Relaxed structures: IrCuB

Films of IrCuB were cut with (010) or (100) faces. Each has the bulk's composition, and bare surfaces. The in-plane lattice was held at the bulk's, and all atoms relaxed.

IrCuB (Fdd2), relaxed in r2SCAN:
{"group": "Fdd2", "cell": {"a": 8.68, "b": 9.94, "c": 6.505}, "sites": [["B", "16b", 0.0595, 0.2324, 0.2738], ["Cu", "16b", 0.0853, 0.1144, 0.588], ["Ir", "16b", 0.0155, 0.1369, 0.0006]]}

The (010) surface of IrCuB (Fdd2), 9.9 Å film, relaxed in r2SCAN:
24
Lattice="5.4236 -0.0236 0 -1.5006 5.2119 0 0 0 22.4365" pbc="T T F"
B 3.583 3.73 6.879
Ir 2.159 2.49 7.483
Cu 2.285 5.17 7.508
Cu 0.912 0.009 7.597
Ir -0.516 2.452 7.661
B 0.808 3.771 8.457
B 3.397 1.69 8.901
Ir 2.564 0.086 9.867
Cu 5.185 0.755 9.852
Ir 1.775 2.668 10.125
Cu 4.429 3.398 10.119
B 2.624 4.293 11.006
B 1.454 1.101 11.43
Cu 0.101 2.593 12.317
Ir -1.379 5.052 12.312
Cu 2.776 2.577 12.585
Ir 1.345 5.084 12.569
B 4.163 1.111 13.535
B -0.054 4.422 13.98
Ir 4.461 2.766 14.776
Cu 1.722 3.474 14.839
Cu 2.39 1.013 14.929
Ir 5.269 0.138 14.954
B 0.651 1.87 15.557

The (010) surface of IrCuB (Fdd2), 9.9 Å film, relaxed in PBEsol:
24
Lattice="5.3938 0.0006 0 -1.4693 5.1898 0 0 0 22.4365" pbc="T T F"
B 3.591 3.727 6.927
Ir 2.186 2.457 7.516
Cu 2.281 5.156 7.54
Cu 0.908 0.007 7.62
Ir -0.473 2.417 7.7
B 0.832 3.778 8.45
B 3.42 1.709 8.962
Ir 2.529 0.108 9.879
Cu 5.164 0.764 9.876
Ir 1.752 2.678 10.13
Cu 4.418 3.398 10.12
B 2.647 4.295 10.982
B 1.449 1.122 11.455
Cu 0.103 2.581 12.317
Ir -1.332 5.01 12.307
Cu 2.759 2.582 12.561
Ir 1.377 5.058 12.558
B 4.144 1.162 13.474
B -0.023 4.425 13.986
Ir 4.417 2.799 14.736
Cu 1.722 3.471 14.817
Ir 5.2 0.179 14.92
Cu 2.377 1.005 14.897
B 0.645 1.875 15.509

The (100) surface of IrCuB (Fdd2), 8.6 Å film, relaxed in r2SCAN:
24
Lattice="5.9397 -0.025 0 -2.3555 5.4528 0 0 0 20.8902" pbc="T T F"
Cu -1.608 4.409 6.829
B 0.462 5.391 6.863
Ir 2.865 1.897 7.141
Ir 0.702 3.481 7.382
B 4.804 2.465 7.638
Cu 4.7 0.162 7.872
Cu 1.707 0.147 8.762
B 1.833 2.449 8.871
Ir 3.578 3.464 9.24
Ir -0.095 1.95 9.461
B 3.318 5.389 9.9
Cu 1.211 4.35 10.065
Cu 2.389 1.624 10.825
B 4.495 2.663 10.99
Ir -1.273 4.677 11.429
Ir 4.756 0.737 11.651
B 0.656 5.175 12.019
Cu 0.53 2.873 12.129
Cu 3.522 2.888 13.018
B 3.627 5.192 13.252
Ir 1.88 0.755 13.509
Ir 1.688 4.623 13.749
B 1.64 2.664 14.027
Cu -0.43 1.683 14.061

The (100) surface of IrCuB (Fdd2), 8.6 Å film, relaxed in PBEsol:
24
Lattice="5.9026 0.0011 0 -2.3168 5.4289 0 0 0 20.8902" pbc="T T F"
Cu -1.571 4.389 6.85
B 0.469 5.383 6.882
Ir 2.85 1.913 7.144
Ir 0.725 3.48 7.425
B 4.797 2.468 7.639
Cu 4.661 0.191 7.901
Cu 1.699 0.161 8.773
B 1.846 2.421 8.901
Ir 3.575 3.471 9.227
Ir -0.088 1.952 9.488
B 3.295 5.391 9.889
Cu 1.229 4.349 10.058
Cu 2.388 1.635 10.832
B 4.453 2.676 11.002
Ir -1.246 4.666 11.403
Ir 4.733 0.756 11.663
B 0.688 5.135 11.989
Cu 0.541 2.876 12.117
Cu 3.503 2.906 12.989
B 3.638 5.182 13.252
Ir 1.883 0.765 13.465
Ir 1.692 4.627 13.746
Cu -0.413 1.674 14.041
B 1.628 2.669 14.009
